Relaxed structures: InP

In InP, every In atom was replaced by B, Al or Ga. Each began in the structure of InP, and the atoms and the lattice relaxed within its symmetry.

GaP (Fm-3m), held on the lattice of InP, relaxed in PBEsol (Quantum ESPRESSO):
{"group": "Fm-3m", "cell": {"a": 5.452}, "sites": [["Ga", "4a", 0, 0, 0], ["P", "4b", 0, 0, 0.5]]}
